Relaxed structures: NaMg4Sc

One point defect at a time was put into NaMg4Sc: Sc-on-Na antisite; Mg-on-Sc antisite; C interstitial. The perfect cell has 24 atoms. Its lattice was held, and the atoms relaxed.

A neutral Sc-on-Na antisite in NaMg4Sc (F-43m), 24-atom cell, relaxed in PBEsol (VASP):
{"group": "P-43m", "cell": {"a": 8.401}, "sites": [["Mg", "4e", 0.1248, 0.1248, 0.1248], ["Mg", "12i", 0.1304, 0.3789, 0.3789], ["Na", "3d", 0, 0, 0.5], ["Sc", "1b", 0.5, 0.5, 0.5], ["Sc", "4e", 0.2605, 0.2605, 0.7395]]}

A neutral Mg-on-Sc antisite in NaMg4Sc (F-43m), 24-atom cell, relaxed in PBEsol (VASP):
{"group": "P-43m", "cell": {"a": 8.401}, "sites": [["Mg", "1b", 0.5, 0.5, 0.5], ["Mg", "4e", 0.1255, 0.1255, 0.8745], ["Mg", "12i", 0.1221, 0.3721, 0.6279], ["Na", "4e", 0.2526, 0.2526, 0.2526], ["Sc", "3d", 0, 0, 0.5]]}

A neutral C interstitial in NaMg4Sc (F-43m), 24-atom cell, relaxed in PBEsol (VASP):
25
Lattice="4.8501 -3.4295 5.9401 -4.8501 3.4295 5.9401 -4.8501 -6.859 0" pbc="T T T"
Mg -0.587 -0.781 1.541
Mg -3.14 -1.779 2.798
Sc -3.63 -5.114 2.881
Na -7.261 -5.069 3.001
Mg -0.587 -3.366 3.033
Mg -0.492 -5.896 4.507
Mg -5.385 -2.536 4.48
Mg -0.822 -0.785 4.519
Mg -3.028 -7.068 5.517
Sc 1.22 -3.469 5.89
Na -7.226 0.039 5.946
Sc -3.663 0.036 5.941
Mg -0.492 -8.528 6.027
Mg -7.809 -3.505 5.985
Na -2.411 -3.387 5.99
Mg -5.111 -5.09 6.065
C -3.516 -6.009 7.352
Mg -1.189 -5.932 7.485
Mg -5.451 -2.435 7.462
Mg -0.261 -0.723 7.504
Na -7.228 -5.152 8.835
Mg -2.959 -1.585 8.837
Mg -0.535 -3.373 8.923
Sc -3.631 -4.997 9.103
Mg -0.601 -0.84 10.501
